Relaxed structures: YCuO3

Films of YCuO3 with (010) faces were cut to different thicknesses. Each has the bulk's composition, and bare surfaces. Indices refer to the conventional cell of the ordered crystal (Pbcm). The in-plane lattice was held at the bulk's, and all atoms relaxed.

YCuO3 (Pbcm), relaxed in r2SCAN+rVV10:
{"group": "Pbcm", "cell": {"a": 3.73, "b": 12.157, "c": 5.265}, "sites": [["Cu", "4d", 0.4174, 0.1737, 0.25], ["O", "4c", 0.3403, 0.75, 0], ["O", "8e", 0.2451, 0.0817, 0.0114], ["Y", "4d", 0.2435, 0.5824, 0.75]]}

The (010) surface of YCuO3 (Pbcm), 6.1 Å film, relaxed in HSE06:
10
Lattice="5.2559 0 0 0 3.7527 0 0 0 17.1001" pbc="T T F"
O 2.632 0.959 6.437
O 5.252 0.959 6.437
Y 3.942 2.843 6.74
Cu 1.314 1.534 7.491
O 0 2.405 8.55
O 2.628 2.405 8.55
Cu 3.942 1.534 9.609
Y 1.314 2.843 10.361
O 0.004 0.959 10.664
O 2.624 0.959 10.664

The (010) surface of YCuO3 (Pbcm), 6.1 Å film, relaxed in PBEsol:
10
Lattice="5.2578 0 0 0 3.7303 0 0 0 17.1001" pbc="T T F"
O 2.645 0.944 6.441
O 5.242 0.944 6.441
Y 3.943 2.826 6.742
Cu 1.314 1.525 7.5
O 0 2.41 8.55
O 2.629 2.41 8.55
Cu 3.943 1.525 9.6
Y 1.314 2.826 10.359
O 0.016 0.944 10.659
O 2.613 0.944 10.659

The (010) surface of YCuO3 (Pbcm), 6.1 Å film, relaxed in r2SCAN:
10
Lattice="5.2737 0 0 0 3.7493 0 0 0 17.1001" pbc="T T F"
O 2.644 0.951 6.436
O 5.266 0.951 6.436
Y 3.955 2.844 6.731
Cu 1.318 1.532 7.495
O 0 2.413 8.55
O 2.637 2.413 8.55
Cu 3.955 1.532 9.605
Y 1.318 2.844 10.369
O 0.007 0.951 10.664
O 2.629 0.951 10.664

The (010) surface of YCuO3 (Pbcm), 6.1 Å film, relaxed in r2SCAN+rVV10:
10
Lattice="5.2649 0 0 0 3.73 0 0 0 17.1001" pbc="T T F"
O 2.637 0.944 6.438
O 5.26 0.944 6.438
Y 3.949 2.83 6.73
Cu 1.316 1.525 7.499
O 0 2.405 8.55
O 2.632 2.405 8.55
Cu 3.949 1.525 9.601
Y 1.316 2.83 10.37
O 0.005 0.944 10.662
O 2.628 0.944 10.662

The (010) surface of YCuO3 (Pbcm), 12.1 Å film, relaxed in HSE06:
20
Lattice="5.2559 0 0 0 3.7527 0 0 0 23.1682" pbc="T T F"
O 2.631 0.989 6.428
O 5.252 0.989 6.428
Y 3.942 2.876 6.712
Cu 1.314 1.563 7.488
O 0.004 2.438 8.535
O 2.624 2.438 8.535
Cu 3.942 1.555 9.485
O 2.692 0.926 10.599
O 5.192 0.926 10.599
Y 1.314 2.835 10.568
Y 3.942 0.918 12.6
O 0.064 2.826 12.569
O 2.564 2.826 12.569
Cu 1.314 2.198 13.684
O 2.632 1.315 14.633
O 5.252 1.315 14.633
Cu 3.942 2.19 15.68
Y 1.314 0.877 16.456
O 0.004 2.764 16.74
O 2.624 2.764 16.74

The (010) surface of YCuO3 (Pbcm), 12.1 Å film, relaxed in PBEsol:
20
Lattice="5.2578 0 0 0 3.7303 0 0 0 23.1682" pbc="T T F"
O 2.645 0.991 6.447
O 5.242 0.991 6.447
Y 3.943 2.875 6.733
Cu 1.314 1.574 7.51
O 0.011 2.459 8.55
O 2.618 2.459 8.55
Cu 3.943 1.553 9.485
O 2.685 0.91 10.604
O 5.202 0.91 10.604
Y 1.314 2.816 10.581
Y 3.943 0.915 12.587
O 0.056 2.82 12.564
O 2.573 2.82 12.564
Cu 1.314 2.177 13.683
O 2.64 1.272 14.618
O 5.247 1.272 14.618
Cu 3.943 2.156 15.658
Y 1.314 0.855 16.435
O 0.016 2.739 16.721
O 2.613 2.739 16.721

The (010) surface of YCuO3 (Pbcm), 12.1 Å film, relaxed in r2SCAN:
20
Lattice="5.2737 0 0 0 3.7493 0 0 0 23.1682" pbc="T T F"
O 2.644 0.993 6.426
O 5.266 0.993 6.426
Y 3.955 2.888 6.704
Cu 1.318 1.574 7.49
O 0.008 2.457 8.533
O 2.629 2.457 8.533
Cu 3.955 1.56 9.477
O 2.698 0.92 10.595
O 5.212 0.92 10.595
Y 1.318 2.834 10.568
Y 3.955 0.916 12.601
O 0.061 2.83 12.573
O 2.576 2.83 12.573
Cu 1.318 2.19 13.691
O 2.645 1.293 14.635
O 5.266 1.293 14.635
Cu 3.955 2.176 15.678
Y 1.318 0.862 16.464
O 0.007 2.756 16.743
O 2.63 2.756 16.743

The (010) surface of YCuO3 (Pbcm), 12.1 Å film, relaxed in r2SCAN+rVV10:
20
Lattice="5.2649 0 0 0 3.73 0 0 0 23.1682" pbc="T T F"
O 2.637 0.993 6.438
O 5.26 0.993 6.438
Y 3.949 2.882 6.713
Cu 1.316 1.575 7.504
O 0.008 2.458 8.543
O 2.624 2.458 8.543
Cu 3.949 1.558 9.481
O 2.694 0.914 10.595
O 5.203 0.914 10.595
Y 1.316 2.82 10.571
Y 3.949 0.91 12.597
O 0.062 2.816 12.573
O 2.571 2.816 12.573
Cu 1.316 2.172 13.687
O 2.64 1.272 14.625
O 5.257 1.272 14.625
Cu 3.949 2.155 15.664
Y 1.316 0.848 16.455
O 0.005 2.737 16.73
O 2.628 2.737 16.73

The (010) surface of YCuO3 (Pbcm), 18.2 Å film, relaxed in HSE06:
30
Lattice="5.2559 0 0 0 3.7527 0 0 0 29.2362" pbc="T T F"
O 2.631 0.979 6.412
O 5.252 0.979 6.412
Y 3.942 2.866 6.696
Cu 1.314 1.553 7.472
O 0.004 2.428 8.519
O 2.624 2.428 8.519
Cu 3.942 1.545 9.467
O 2.692 0.916 10.581
O 5.192 0.916 10.581
Y 1.314 2.824 10.557
Y 3.942 0.905 12.576
O 0.064 2.815 12.557
O 2.564 2.815 12.557
Cu 1.314 2.19 13.677
O 0 1.304 14.618
O 2.628 1.304 14.618
Cu 3.942 2.19 15.559
Y 1.314 0.905 16.66
O 2.692 2.815 16.68
O 5.192 2.815 16.68
O 0.064 0.916 18.655
O 2.564 0.916 18.655
Y 3.942 2.824 18.679
Cu 1.314 1.545 19.769
O 2.632 2.428 20.718
O 5.252 2.428 20.718
Cu 3.942 1.553 21.764
Y 1.314 2.866 22.54
O 0.003 0.979 22.824
O 2.624 0.979 22.824

The (010) surface of YCuO3 (Pbcm), 18.2 Å film, relaxed in PBEsol:
30
Lattice="5.2578 0 0 0 3.7303 0 0 0 29.2362" pbc="T T F"
O 2.645 0.976 6.449
O 5.242 0.976 6.449
Y 3.943 2.861 6.735
Cu 1.314 1.559 7.512
O 0.011 2.444 8.552
O 2.618 2.444 8.552
Cu 3.943 1.537 9.485
O 2.685 0.893 10.603
O 5.202 0.893 10.603
Y 1.314 2.798 10.583
Y 3.943 0.896 12.581
O 0.055 2.803 12.567
O 2.574 2.803 12.567
Cu 1.314 2.161 13.689
O 0 1.256 14.618
O 2.629 1.256 14.618
Cu 3.943 2.161 15.548
Y 1.314 0.896 16.655
O 2.684 2.803 16.67
O 5.203 2.803 16.67
O 0.056 0.893 18.633
O 2.573 0.893 18.633
Y 3.943 2.798 18.653
Cu 1.314 1.537 19.752
O 2.64 2.444 20.684
O 5.247 2.444 20.684
Cu 3.943 1.559 21.725
Y 1.314 2.861 22.502
O 0.016 0.976 22.787
O 2.613 0.976 22.787

The (010) surface of YCuO3 (Pbcm), 18.2 Å film, relaxed in r2SCAN:
30
Lattice="5.2737 0 0 0 3.7493 0 0 0 29.2362" pbc="T T F"
O 2.644 0.98 6.409
O 5.266 0.98 6.409
Y 3.955 2.875 6.687
Cu 1.318 1.561 7.473
O 0.008 2.444 8.517
O 2.629 2.444 8.517
Cu 3.955 1.545 9.458
O 2.698 0.905 10.576
O 5.213 0.905 10.576
Y 1.318 2.818 10.554
Y 3.955 0.899 12.575
O 0.06 2.814 12.559
O 2.576 2.814 12.559
Cu 1.318 2.178 13.682
O 0 1.279 14.618
O 2.637 1.279 14.618
Cu 3.955 2.178 15.554
Y 1.318 0.899 16.661
O 2.697 2.814 16.677
O 5.213 2.814 16.677
O 0.061 0.905 18.66
O 2.576 0.905 18.66
Y 3.955 2.818 18.683
Cu 1.318 1.545 19.778
O 2.645 2.444 20.72
O 5.266 2.444 20.72
Cu 3.955 1.561 21.763
Y 1.318 2.875 22.549
O 0.007 0.98 22.827
O 2.63 0.98 22.827

The (010) surface of YCuO3 (Pbcm), 18.2 Å film, relaxed in r2SCAN+rVV10:
30
Lattice="5.2649 0 0 0 3.73 0 0 0 29.2362" pbc="T T F"
O 2.637 0.977 6.432
O 5.26 0.977 6.432
Y 3.949 2.866 6.707
Cu 1.316 1.558 7.498
O 0.008 2.442 8.536
O 2.624 2.442 8.536
Cu 3.949 1.542 9.473
O 2.694 0.897 10.587
O 5.204 0.897 10.587
Y 1.316 2.802 10.569
Y 3.949 0.89 12.583
O 0.061 2.798 12.57
O 2.572 2.798 12.57
Cu 1.316 2.157 13.688
O 0 1.254 14.618
O 2.632 1.254 14.618
Cu 3.949 2.157 15.548
Y 1.316 0.89 16.653
O 2.693 2.798 16.666
O 5.204 2.798 16.666
O 0.061 0.897 18.649
O 2.571 0.897 18.649
Y 3.949 2.802 18.667
Cu 1.316 1.542 19.763
O 2.641 2.442 20.7
O 5.257 2.442 20.7
Cu 3.949 1.558 21.738
Y 1.316 2.866 22.529
O 0.005 0.977 22.804
O 2.628 0.977 22.804
